La4SbAs3 (Pm-3m)

This crystal was modelled from La4SbBi3 (Pm-3m; itself made from LaBi by substitution) by replacing Bi by As.

How was it computed?
Structure relaxed by PBE in the program Quantum ESPRESSO. Relaxed separately: the machine-learned potential PET-MAD-S 1.6.

Computing times, on virtual CPUs of a shared server
Method | k-points | One run
PBE (Quantum ESPRESSO) | 4×4×4 | 3 min on 2 CPUs
HSEsol (VASP) | 2×2×2 | not given
PET-MAD-S 1.6 | n/a | under 1 s on 1 CPU
One run is the wall time to compute the 8-atom cell from scratch, at fixed geometry with those k-points, plus any analysis of its bands, orbitals and charges, which differs between methods.

What does the calculation predict?
Property | PBE | PET-MAD-S 1.6
Formation energy (eV/atom) | −1.458 | −1.708
Volume per atom (Å³) | 31.15 | 30.69
Bulk modulus (GPa) | n/a | 57
Highest TO phonon at Γ (cm⁻¹) | 151 | 164

It has no band gap in PBE. RevPBE in the program GPAW has no result, as it didn't converge within the allowed steps. r2SCAN+D3(BJ) in the program GPAW has no result, as it didn't converge within the allowed steps.

What is known of its stability?
At 0 K, PBE finds no imaginary vibration at the zone centre, though local-orbital AM05 in the program SIESTA finds it unstable, with imaginary vibration at the zone centre (down to 60i cm⁻¹).

Where are the atoms?
data_La4SbAs3
_symmetry_space_group_name_H-M 'Pm-3m'
_symmetry_Int_Tables_number 221
_cell_length_a 6.293
_cell_length_b 6.293
_cell_length_c 6.293
_cell_angle_alpha 90
_cell_angle_beta 90
_cell_angle_gamma 90
loop_
_atom_site_label
_atom_site_fract_x
_atom_site_fract_y
_atom_site_fract_z
Sb1 0 0 0
La1 0 0 0.5
La2 0.5 0.5 0.5
As1 0 0.5 0.5